Relaxed structures: MgHg4Te5

In MgHg4Te5, every Te atom was replaced by S or Se. Each began in the structure of MgHg4Te5, and the atoms and the lattice relaxed within its symmetry.

MgHg4Te5 (I-4m2), relaxed in PBE (CP2K):
{"group": "I-4m2", "cell": {"a": 4.73, "c": 33.079}, "sites": [["Hg", "4e", 0, 0, 0.0987], ["Hg", "4e", 0, 0, 0.3005], ["Mg", "2b", 0, 0, 0.5], ["Te", "2c", 0, 0.5, 0.25], ["Te", "4f", 0, 0.5, 0.0481], ["Te", "4f", 0, 0.5, 0.6491]]}

MgHg4S5 (I-4m2), relaxed in PBE (CP2K):
{"group": "I-4m2", "cell": {"a": 4.226, "c": 29.587}, "sites": [["Hg", "4e", 0, 0, 0.0963], ["Hg", "4e", 0, 0, 0.3012], ["Mg", "2b", 0, 0, 0.5], ["S", "2c", 0, 0.5, 0.25], ["S", "4f", 0, 0.5, 0.0452], ["S", "4f", 0, 0.5, 0.6476]]}

MgHg4Se5 (I-4m2), relaxed in PBE (CP2K):
{"group": "I-4m2", "cell": {"a": 4.423, "c": 31.001}, "sites": [["Hg", "4e", 0, 0, 0.097], ["Hg", "4e", 0, 0, 0.301], ["Mg", "2b", 0, 0, 0.5], ["Se", "2c", 0, 0.5, 0.25], ["Se", "4f", 0, 0.5, 0.0459], ["Se", "4f", 0, 0.5, 0.648]]}
